Crystal record: In4AlSb5 (Imm2)

The starting structure is that of InSb (F-43m), with 1/5 of the In replaced by Al in one ordered arrangement.

PBEsol: plane-wave DFT (VASP), gave the structure
PET-OMAD-S: machine-learned potential, relaxed for itself

Computing times, on virtual CPUs of a shared server
Method | k-points | One run
PBEsol (VASP) | 5×5×5 | 4.8 min on 1 CPU
PET-OMAD-S | n/a | under 1 s on 1 CPU
One run is the wall time to compute the 10-atom cell from scratch, at fixed geometry with those k-points, plus any analysis of its bands, orbitals and charges, which differs between methods.

The crystal is orthorhombic (Imm2). Its primitive cell in JSON:
{"lattice_angstrom": [[4.5718, 0.0, 0.0], [0.0, 6.4309, 0.0], [-2.2859, 3.2155, 11.3988]], "species": ["Al", "In", "In", "In", "In", "Sb", "Sb", "Sb", "Sb", "Sb"], "fractional": [[0.0, 0.0006, 0.0], [0.1977, 0.8011, 0.3955], [0.8023, 0.1965, 0.6045], [0.4028, 0.5978, 0.8056], [0.5972, 0.4034, 0.1944], [0.6999, 0.5443, 0.3998], [0.3001, 0.9442, 0.6002], [0.9049, 0.3392, 0.8099], [0.5, 0.7739, 0.0], [0.0951, 0.1491, 0.1901]]}

Al has 4 Sb at 2.67 to 2.71 Å; In has 4 Sb at 2.81 to 2.83 Å.

Formation energy (eV/atom): PBEsol gives −0.076, PET-OMAD-S gives −0.080
Volume per atom (Å³): PBEsol gives 33.51, PET-OMAD-S gives 33.39
Bulk modulus (GPa): PBEsol gives 43, PET-OMAD-S gives 41
Highest TO phonon at Γ (cm⁻¹): PBEsol gives 297, PET-OMAD-S gives 295

It has no band gap in PBEsol.

At 0 K, PBEsol finds no imaginary vibration at the zone centre.